Trigonal VSn3S7Te from first principles

VSn3S7Te was derived from TiSn3S7Te (P3m1; itself made from SnS2 by substitution) by replacing Ti by V.

The geometry is from r2SCAN+rVV10 (VASP, 500 eV cutoff) under symmetry constraints. Values from rev-vdW-DF2 (VASP) follow a separate relaxation.

Computing times, on virtual CPUs of a shared Intel Xeon server
Method | k-points | One run
r2SCAN+rVV10 (VASP) | 10×10×1 | not given
rev-vdW-DF2 (VASP) | 10×10×1 | not given
PBEsol+DMFT (w2dynamics) | 10×10×2 | 7.6 min on 8 CPUs
One run is the wall time to compute the 12-atom cell from scratch, at fixed geometry with those k-points, plus any analysis of its bands, orbitals and charges, which differs between methods. DMFT's k-points and times are for primitive cells, which can have fewer atoms, and one run covers its bands and all the iterations of its loop.

A machine-learned potential finds that this structure, once disturbed, distorts and gains at least 14 meV per atom. r2SCAN+rVV10 tends to overstate a metal's moments. The formation energy's elemental references include the S8 molecule. The density of states is a broadened average over interpolated bands, and can be 20% or more from the value at the Fermi level itself. The spins were started parallel, and another order may lie lower.

data_VSn3S7Te
_symmetry_space_group_name_H-M 'P3m1'
_symmetry_Int_Tables_number 156
_cell_length_a 3.639
_cell_length_b 3.639
_cell_length_c 23.927
_cell_angle_alpha 90
_cell_angle_beta 90
_cell_angle_gamma 120
loop_
_atom_site_label
_atom_site_fract_x
_atom_site_fract_y
_atom_site_fract_z
S1 0.6667 0.3333 0.1116
S2 0.3333 0.6667 0.9885
S3 0.3333 0.6667 0.2364
S4 0 0 0.8678
S5 0.6667 0.3333 0.6408
S6 0.3333 0.6667 0.5175
S7 0.3333 0.6667 0.7631
V1 0.6667 0.3333 0.8159
Sn1 0.6667 0.3333 0.2976
Sn2 0 0 0.0497
Sn3 0 0 0.5799
Te1 0 0 0.381

Property | Method and value
Formation energy (eV/atom) | r2SCAN+rVV10 gives −0.559, rev-vdW-DF2 gives −0.493
Spin moment per atom (μB) | r2SCAN+rVV10 gives 0.09, rev-vdW-DF2 gives 0.09
Volume per atom (Å³) | r2SCAN+rVV10 gives 22.86, rev-vdW-DF2 gives 22.69
Density of states within 0.4 eV of E_F (states/eV per atom) | r2SCAN+rVV10 gives 0.35, rev-vdW-DF2 gives 0.43

It has no band gap in r2SCAN+rVV10. The hybrid HSE06 in the program VASP has no result, as it failed a test of convergence. Dynamical mean-field theory (PBEsol+DMFT in w2dynamics; U = 4.9 eV and J = 0.64 eV on V d; a static U of 3 eV on S p and 2 eV on Te p) describes the paramagnet at 600 K. Such results depend on U and J, and some true Mott insulators stay metals. The paramagnet is a metal whose quasiparticles are damped, so its mass enhancement is rough. It has a mass enhancement of 2.4 and unscreened d moments of up to 1.4 μB.